Relaxed structures: Ba2CaTi3O9

Shear strain was applied to Ba2CaTi3O9 between [001] and [100]. The strain is the decrease of the right angle between them, in hundredths of a radian. Indices refer to the conventional cell of the ordered crystal (Cmmm). On the cubic axes of the simpler crystal in which Ca and Ba aren't told apart, [001] is of the type <100> and [100] is of the type <110>. Only the atoms relaxed in the strained cells.

Ba2CaTi3O9 (Cmmm), +1.2% shear strain between [001] and [100], relaxed in PBEsol:
{"group": "C2/m", "cell": {"a": 5.566, "b": 16.633, "c": 3.927, "beta": 90.69}, "sites": [["Ba", "4h", 0, 0.1668, 0.5], ["Ca", "2d", 0, 0.5, 0.5], ["O", "2c", 0, 0, 0.5], ["O", "4e", 0.25, 0.25, 0], ["O", "4h", 0, 0.339, 0.5], ["O", "8j", 0.245, 0.4193, 0.9988], ["Ti", "2a", 0, 0, 0], ["Ti", "4g", 0, 0.3362, 0]]}

Ba2CaTi3O9 (Cmmm), +2.4% shear strain between [001] and [100], relaxed in PBEsol:
{"group": "C2/m", "cell": {"a": 5.567, "b": 16.633, "c": 3.928, "beta": 91.38}, "sites": [["Ba", "4h", 0, 0.1667, 0.5], ["Ca", "2d", 0, 0.5, 0.5], ["O", "2c", 0, 0, 0.5], ["O", "4e", 0.25, 0.25, 0], ["O", "4h", 0, 0.3389, 0.5], ["O", "8j", 0.2449, 0.4193, 0.9975], ["Ti", "2a", 0, 0, 0], ["Ti", "4g", 0, 0.3362, 0]]}

Ba2CaTi3O9 (Cmmm), +3.6% shear strain between [001] and [100], relaxed in PBEsol:
{"group": "C2/m", "cell": {"a": 5.567, "b": 16.633, "c": 3.928, "beta": 92.06}, "sites": [["Ba", "4h", 0, 0.1667, 0.5], ["Ca", "2d", 0, 0.5, 0.5], ["O", "2c", 0, 0, 0.5], ["O", "4e", 0.25, 0.25, 0], ["O", "4h", 0, 0.3389, 0.5], ["O", "8j", 0.2449, 0.4193, 0.9963], ["Ti", "2a", 0, 0, 0], ["Ti", "4g", 0, 0.3362, 0]]}
